Relaxed structures: RuAuF6

In RuAuF6, every Au atom was replaced by Y or In. Each began in the structure of RuAuF6, and the atoms and the lattice relaxed within its symmetry.

RuAuF6 (R-3m), spin-polarized, unstable to distortion according to a learned potential, relaxed in PBEsol:
{"group": "R-3m", "cell": {"a": 7.096, "c": 7.224}, "sites": [["Au", "3a", 0, 0, 0], ["F", "18h", 0.0886, 0.5443, 0.3217], ["Ru", "3b", 0, 0, 0.5]]}

RuYF6 (R-3m), spin-polarized, unstable to distortion according to a learned potential, relaxed in PBEsol:
{"group": "R-3m", "cell": {"a": 6.723, "c": 7.039}, "sites": [["F", "18h", 0.0846, 0.5423, 0.355], ["Ru", "3b", 0, 0, 0.5], ["Y", "3a", 0, 0, 0]]}

RuInF6 (R-3m), spin-polarized, not the ground state, relaxed in PBEsol:
{"group": "R-3m", "cell": {"a": 7.585, "c": 7.391}, "sites": [["F", "18h", 0.1041, 0.552, 0.318], ["In", "3a", 0, 0, 0], ["Ru", "3b", 0, 0, 0.5]]}

RuYF6 (R-3m), held on the lattice of RuAuF6, spin-polarized, relaxed in r2SCAN:
{"group": "R-3m", "cell": {"a": 7.148, "c": 7.182}, "sites": [["F", "18h", 0.0898, 0.5449, 0.3514], ["Ru", "3b", 0, 0, 0.5], ["Y", "3a", 0, 0, 0]]}

RuYF6 (R-3m), held on the lattice of RuAuF6, spin-polarized, relaxed in PBEsol:
{"group": "R-3m", "cell": {"a": 7.096, "c": 7.224}, "sites": [["F", "18h", 0.0904, 0.5452, 0.3514], ["Ru", "3b", 0, 0, 0.5], ["Y", "3a", 0, 0, 0]]}
